Relaxed structures: C8H20Cu2I2N4S4

Hydrostatic pressure was applied to C8H20Cu2I2N4S4. The atoms and the lattice relaxed at each pressure.

C8H20Cu2I2N4S4 (P-1), relaxed in r2SCAN+D3(BJ):
{"group": "P-1", "cell": {"a": 7.372, "b": 7.934, "c": 9.261, "alpha": 115.14, "beta": 93.52, "gamma": 97.36}, "sites": [["C", "2i", 0.0371, 0.6965, 0.1871], ["C", "2i", 0.1689, 0.6265, 0.2687], ["C", "2i", 0.2867, 0.9483, 0.8742], ["C", "2i", 0.378, 0.0548, 0.7922], ["Cu", "2i", 0.494, 0.5724, 0.669], ["H", "2i", 0.0139, 0.8365, 0.2699], ["H", "2i", 0.0337, 0.7049, 0.4659], ["H", "2i", 0.0884, 0.6999, 0.0806], ["H", "2i", 0.0955, 0.3992, 0.8504], ["H", "2i", 0.1619, 0.9893, 0.0737], ["H", "2i", 0.2256, 0.6012, 0.4751], ["H", "2i", 0.2311, 0.1919, 0.0509], ["H", "2i", 0.3411, 0.9799, 0.6625], ["H", "2i", 0.3459, 0.1971, 0.8365], ["H", "2i", 0.4728, 0.933, 0.1854], ["I", "2i", 0.2943, 0.2338, 0.4475], ["N", "2i", 0.1452, 0.6523, 0.4156], ["N", "2i", 0.2132, 0.0484, 0.0042], ["S", "2i", 0.2725, 0.7133, 0.8111], ["S", "2i", 0.3393, 0.5204, 0.1727]]}

C8H20Cu2I2N4S4 (P-1), at 0.5 GPa, relaxed in r2SCAN+D3(BJ):
{"group": "P-1", "cell": {"a": 7.293, "b": 7.778, "c": 9.154, "alpha": 114.6, "beta": 93.64, "gamma": 96.75}, "sites": [["C", "2i", 0.0312, 0.7013, 0.1853], ["C", "2i", 0.1672, 0.6323, 0.2686], ["C", "2i", 0.2834, 0.9511, 0.8775], ["C", "2i", 0.3773, 0.0612, 0.797], ["Cu", "2i", 0.4907, 0.5698, 0.6678], ["H", "2i", 0.006, 0.8435, 0.2669], ["H", "2i", 0.0324, 0.7132, 0.4686], ["H", "2i", 0.0809, 0.7027, 0.0761], ["H", "2i", 0.1012, 0.396, 0.8501], ["H", "2i", 0.1574, 0.9896, 0.0785], ["H", "2i", 0.229, 0.6099, 0.4786], ["H", "2i", 0.2301, 0.1973, 0.0584], ["H", "2i", 0.3371, 0.9915, 0.6665], ["H", "2i", 0.3499, 0.208, 0.846], ["H", "2i", 0.4726, 0.9342, 0.1845], ["I", "2i", 0.2964, 0.2294, 0.447], ["N", "2i", 0.1456, 0.6602, 0.4176], ["N", "2i", 0.211, 0.0515, 0.01], ["S", "2i", 0.2649, 0.7114, 0.8095], ["S", "2i", 0.3393, 0.5239, 0.1712]]}

C8H20Cu2I2N4S4 (P-1), at 0.5 GPa, relaxed in rVV10:
{"group": "P-1", "cell": {"a": 7.345, "b": 7.913, "c": 9.122, "alpha": 114.99, "beta": 93.19, "gamma": 98.07}, "sites": [["C", "2i", 0.0343, 0.6993, 0.1869], ["C", "2i", 0.1683, 0.6286, 0.2678], ["C", "2i", 0.2803, 0.9511, 0.8713], ["C", "2i", 0.3706, 0.0511, 0.7801], ["Cu", "2i", 0.4921, 0.574, 0.6733], ["H", "2i", 0.0037, 0.8352, 0.2746], ["H", "2i", 0.0323, 0.7022, 0.4703], ["H", "2i", 0.0895, 0.7142, 0.083], ["H", "2i", 0.0969, 0.4037, 0.8592], ["H", "2i", 0.1599, 0.0056, 0.081], ["H", "2i", 0.2257, 0.2022, 0.0441], ["H", "2i", 0.2268, 0.5979, 0.4766], ["H", "2i", 0.3327, 0.9692, 0.648], ["H", "2i", 0.3369, 0.1932, 0.8187], ["H", "2i", 0.4779, 0.9324, 0.1966], ["I", "2i", 0.2859, 0.2228, 0.4421], ["N", "2i", 0.1449, 0.6501, 0.417], ["N", "2i", 0.2071, 0.0574, 0.0024], ["S", "2i", 0.2664, 0.7153, 0.8174], ["S", "2i", 0.3417, 0.5263, 0.1677]]}

C8H20Cu2I2N4S4 (P-1), at 1 GPa, relaxed in rVV10:
{"group": "P-1", "cell": {"a": 7.27, "b": 7.869, "c": 9.045, "alpha": 114.98, "beta": 93.36, "gamma": 98.37}, "sites": [["C", "2i", 0.0333, 0.7007, 0.1865], ["C", "2i", 0.168, 0.629, 0.2677], ["C", "2i", 0.2787, 0.9516, 0.8712], ["C", "2i", 0.3695, 0.051, 0.7782], ["Cu", "2i", 0.4906, 0.574, 0.6729], ["H", "2i", 0.0001, 0.835, 0.2759], ["H", "2i", 0.0304, 0.7012, 0.4711], ["H", "2i", 0.0911, 0.7201, 0.0843], ["H", "2i", 0.0982, 0.405, 0.8642], ["H", "2i", 0.1593, 0.009, 0.0837], ["H", "2i", 0.225, 0.205, 0.0437], ["H", "2i", 0.2261, 0.5957, 0.4773], ["H", "2i", 0.3322, 0.1918, 0.8135], ["H", "2i", 0.3343, 0.9655, 0.645], ["H", "2i", 0.4772, 0.927, 0.1945], ["I", "2i", 0.2855, 0.2194, 0.4413], ["N", "2i", 0.1437, 0.6485, 0.4174], ["N", "2i", 0.206, 0.0595, 0.0031], ["S", "2i", 0.2643, 0.7149, 0.8187], ["S", "2i", 0.3432, 0.5277, 0.1671]]}

C8H20Cu2I2N4S4 (P-1), at 2 GPa, relaxed in r2SCAN+D3(BJ):
{"group": "P-1", "cell": {"a": 7.073, "b": 7.587, "c": 8.94, "alpha": 113.75, "beta": 93.44, "gamma": 96.93}, "sites": [["C", "2i", 0.0249, 0.7075, 0.1821], ["C", "2i", 0.1671, 0.6386, 0.2666], ["C", "2i", 0.2785, 0.9528, 0.8814], ["C", "2i", 0.379, 0.0671, 0.801], ["Cu", "2i", 0.4847, 0.5673, 0.6681], ["H", "2i", 0.0013, 0.1479, 0.7363], ["H", "2i", 0.0354, 0.7264, 0.4741], ["H", "2i", 0.073, 0.7067, 0.0686], ["H", "2i", 0.1109, 0.3923, 0.8507], ["H", "2i", 0.1505, 0.9885, 0.087], ["H", "2i", 0.2314, 0.2024, 0.069], ["H", "2i", 0.2378, 0.6202, 0.4827], ["H", "2i", 0.3393, 0.0003, 0.6685], ["H", "2i", 0.3531, 0.2171, 0.8521], ["H", "2i", 0.467, 0.9304, 0.1793], ["I", "2i", 0.2969, 0.2225, 0.4473], ["N", "2i", 0.1504, 0.6709, 0.4202], ["N", "2i", 0.2095, 0.0537, 0.0188], ["S", "2i", 0.2491, 0.7077, 0.8069], ["S", "2i", 0.3402, 0.524, 0.1646]]}

C8H20Cu2I2N4S4 (P-1), at 2 GPa, relaxed in rVV10:
{"group": "P-1", "cell": {"a": 7.118, "b": 7.69, "c": 8.959, "alpha": 113.88, "beta": 93.29, "gamma": 97.73}, "sites": [["C", "2i", 0.0262, 0.7064, 0.1834], ["C", "2i", 0.1674, 0.636, 0.2661], ["C", "2i", 0.2764, 0.9523, 0.8779], ["C", "2i", 0.3742, 0.0609, 0.7911], ["Cu", "2i", 0.4844, 0.5688, 0.6705], ["H", "2i", 0.0031, 0.1531, 0.731], ["H", "2i", 0.0347, 0.7179, 0.475], ["H", "2i", 0.0782, 0.715, 0.0734], ["H", "2i", 0.1092, 0.3969, 0.8568], ["H", "2i", 0.1537, 0.9976, 0.0897], ["H", "2i", 0.2305, 0.2055, 0.0617], ["H", "2i", 0.2364, 0.6114, 0.4811], ["H", "2i", 0.332, 0.9884, 0.6579], ["H", "2i", 0.3473, 0.2095, 0.8378], ["H", "2i", 0.4708, 0.9326, 0.1896], ["I", "2i", 0.2896, 0.2162, 0.444], ["N", "2i", 0.1495, 0.6632, 0.4196], ["N", "2i", 0.2083, 0.0572, 0.0152], ["S", "2i", 0.248, 0.7085, 0.8112], ["S", "2i", 0.3416, 0.5261, 0.1622]]}
